Relaxed structures: IrPtNiAl3

In IrPtNiAl3, every Pt atom was replaced by Co, Cu or Rh. Each began in the structure of IrPtNiAl3, and the atoms and the lattice relaxed within its symmetry.

IrPtNiAl3 (P4mm), relaxed in LDA (GPAW):
{"group": "P4mm", "cell": {"a": 2.908, "c": 9.131}, "sites": [["Al", "1b", 0.5, 0.5, 0.147], ["Al", "1b", 0.5, 0.5, 0.5073], ["Al", "1b", 0.5, 0.5, 0.8458], ["Ir", "1a", 0, 0, 0.6751], ["Ni", "1a", 0, 0, 0.9964], ["Pt", "1a", 0, 0, 0.3284]]}

IrCoNiAl3 (P4mm), spin-polarized, relaxed in PBEsol (VASP):
{"group": "P4mm", "cell": {"a": 2.92, "c": 8.576}, "sites": [["Al", "1b", 0.5, 0.5, 0.1689], ["Al", "1b", 0.5, 0.5, 0.4861], ["Al", "1b", 0.5, 0.5, 0.845], ["Co", "1a", 0, 0, 0.3267], ["Ir", "1a", 0, 0, 0.6674], ["Ni", "1a", 0, 0, 0.0058]]}

IrCuNiAl3 (P4mm), relaxed in PBEsol (VASP):
{"group": "P4mm", "cell": {"a": 2.944, "c": 8.774}, "sites": [["Al", "1b", 0.5, 0.5, 0.1583], ["Al", "1b", 0.5, 0.5, 0.4971], ["Al", "1b", 0.5, 0.5, 0.8452], ["Cu", "1a", 0, 0, 0.3273], ["Ir", "1a", 0, 0, 0.6694], ["Ni", "1a", 0, 0, 0.0026]]}

IrRhNiAl3 (P4mm), relaxed in LDA (GPAW):
{"group": "P4mm", "cell": {"a": 2.933, "c": 8.727}, "sites": [["Al", "1b", 0.5, 0.5, 0.1558], ["Al", "1b", 0.5, 0.5, 0.498], ["Al", "1b", 0.5, 0.5, 0.846], ["Ir", "1a", 0, 0, 0.6723], ["Ni", "1a", 0, 0, 0.0007], ["Rh", "1a", 0, 0, 0.3273]]}

IrRhNiAl3 (P4mm), relaxed in r2SCAN (VASP):
{"group": "P4mm", "cell": {"a": 2.967, "c": 8.727}, "sites": [["Al", "1b", 0.5, 0.5, 0.1561], ["Al", "1b", 0.5, 0.5, 0.498], ["Al", "1b", 0.5, 0.5, 0.8456], ["Ir", "1a", 0, 0, 0.6723], ["Ni", "1a", 0, 0, 0.0009], ["Rh", "1a", 0, 0, 0.3271]]}

IrRhNiAl3 (P4mm), relaxed in PBE (CP2K):
{"group": "P4mm", "cell": {"a": 2.987, "c": 8.85}, "sites": [["Al", "1b", 0.5, 0.5, 0.1562], ["Al", "1b", 0.5, 0.5, 0.4983], ["Al", "1b", 0.5, 0.5, 0.8452], ["Ir", "1a", 0, 0, 0.6722], ["Ni", "1a", 0, 0, 0.0006], ["Rh", "1a", 0, 0, 0.3275]]}

IrCoNiAl3 (P4mm), held on the lattice of IrPtNiAl3, spin-polarized, relaxed in PBEsol (VASP):
{"group": "P4mm", "cell": {"a": 2.936, "c": 9.157}, "sites": [["Al", "1b", 0.5, 0.5, 0.1711], ["Al", "1b", 0.5, 0.5, 0.4883], ["Al", "1b", 0.5, 0.5, 0.8405], ["Co", "1a", 0, 0, 0.3292], ["Ir", "1a", 0, 0, 0.6653], ["Ni", "1a", 0, 0, 0.0056]]}
